Relaxed structures: Ge

In pure Ge, a fraction x of the Ge atoms was replaced by Sn. Every composition used one cell of 8 atoms, and the atoms and the lattice relaxed.

Ge (Fd-3m), relaxed in r2SCAN (our DFT code):
{"group": "Fd-3m", "origin": 2, "cell": {"a": 5.675}, "sites": [["Ge", "8b", 0.125, 0.125, 0.625]]}

Ge (Fd-3m), relaxed in PBEsol+SOC (VASP):
{"group": "Fd-3m", "origin": 2, "cell": {"a": 5.702}, "sites": [["Ge", "8b", 0.125, 0.125, 0.625]]}

Ge (Fd-3m), relaxed in SOGGA (VASP):
{"group": "Fd-3m", "origin": 2, "cell": {"a": 5.648}, "sites": [["Ge", "8b", 0.125, 0.125, 0.625]]}

Ge (Fd-3m), relaxed in HSE06 (our DFT code):
{"group": "Fd-3m", "origin": 2, "cell": {"a": 5.685}, "sites": [["Ge", "8b", 0.125, 0.125, 0.625]]}

Ge (Fd-3m), relaxed in LDA (CP2K):
{"group": "Fd-3m", "origin": 2, "cell": {"a": 5.591}, "sites": [["Ge", "8b", 0.125, 0.125, 0.625]]}

Sn3Ge5 (P-43m), relaxed in r2SCAN (our DFT code):
{"group": "P-43m", "cell": {"a": 6.019}, "sites": [["Ge", "1a", 0, 0, 0], ["Ge", "4e", 0.2408, 0.2408, 0.7592], ["Sn", "3c", 0, 0.5, 0.5]]}

Sn3Ge5 (P-43m), relaxed in SOGGA (VASP):
{"group": "P-43m", "cell": {"a": 5.98}, "sites": [["Ge", "1a", 0, 0, 0], ["Ge", "4e", 0.2406, 0.2406, 0.7594], ["Sn", "3c", 0, 0.5, 0.5]]}

Sn3Ge5 (P-43m), relaxed in HSE06 (our DFT code):
{"group": "P-43m", "cell": {"a": 6.021}, "sites": [["Ge", "1a", 0, 0, 0], ["Ge", "4e", 0.2411, 0.2411, 0.7589], ["Sn", "3c", 0, 0.5, 0.5]]}

SnGe (F-43m), relaxed in r2SCAN (our DFT code):
{"group": "F-43m", "cell": {"a": 6.129}, "sites": [["Ge", "4b", 0, 0, 0.5], ["Sn", "4d", 0.25, 0.25, 0.75]]}

SnGe (F-43m), relaxed in PBEsol+SOC (VASP):
{"group": "F-43m", "cell": {"a": 6.131}, "sites": [["Ge", "4b", 0, 0, 0.5], ["Sn", "4d", 0.25, 0.25, 0.75]]}

SnGe (F-43m), relaxed in SOGGA (VASP):
{"group": "F-43m", "cell": {"a": 6.088}, "sites": [["Ge", "4b", 0, 0, 0.5], ["Sn", "4d", 0.25, 0.25, 0.75]]}

SnGe (F-43m), relaxed in HSE06 (our DFT code):
{"group": "F-43m", "cell": {"a": 6.13}, "sites": [["Ge", "4b", 0, 0, 0.5], ["Sn", "4d", 0.25, 0.25, 0.75]]}

SnGe (F-43m), relaxed in LDA (CP2K):
{"group": "F-43m", "cell": {"a": 6.019}, "sites": [["Ge", "4b", 0, 0, 0.5], ["Sn", "4d", 0.25, 0.25, 0.75]]}

Sn3Ge (P-4m2), relaxed in r2SCAN (our DFT code):
{"group": "P-4m2", "cell": {"a": 4.486, "c": 6.371}, "sites": [["Ge", "1b", 0.5, 0.5, 0], ["Sn", "1d", 0, 0, 0.5], ["Sn", "2g", 0, 0.5, 0.234]]}

Sn3Ge (P-4m2), relaxed in SOGGA (VASP):
{"group": "P-4m2", "cell": {"a": 4.45, "c": 6.32}, "sites": [["Ge", "1b", 0.5, 0.5, 0], ["Sn", "1d", 0, 0, 0.5], ["Sn", "2g", 0, 0.5, 0.2335]]}

Sn3Ge (P-4m2), relaxed in HSE06 (our DFT code):
{"group": "P-4m2", "cell": {"a": 4.481, "c": 6.364}, "sites": [["Ge", "1b", 0.5, 0.5, 0], ["Sn", "1d", 0, 0, 0.5], ["Sn", "2g", 0, 0.5, 0.2343]]}

Sn (Fd-3m), relaxed in PBEsol+SOC (VASP):
{"group": "Fd-3m", "origin": 2, "cell": {"a": 6.547}, "sites": [["Sn", "8b", 0.125, 0.125, 0.625]]}

Sn (Fd-3m), relaxed in SOGGA (VASP):
{"group": "Fd-3m", "origin": 2, "cell": {"a": 6.509}, "sites": [["Sn", "8b", 0.125, 0.125, 0.625]]}

Sn (Fd-3m), relaxed in HSE06 (our DFT code):
{"group": "Fd-3m", "origin": 2, "cell": {"a": 6.557}, "sites": [["Sn", "8b", 0.125, 0.125, 0.625]]}

Sn (Fd-3m), relaxed in LDA (CP2K):
{"group": "Fd-3m", "origin": 2, "cell": {"a": 6.413}, "sites": [["Sn", "8b", 0.125, 0.125, 0.625]]}
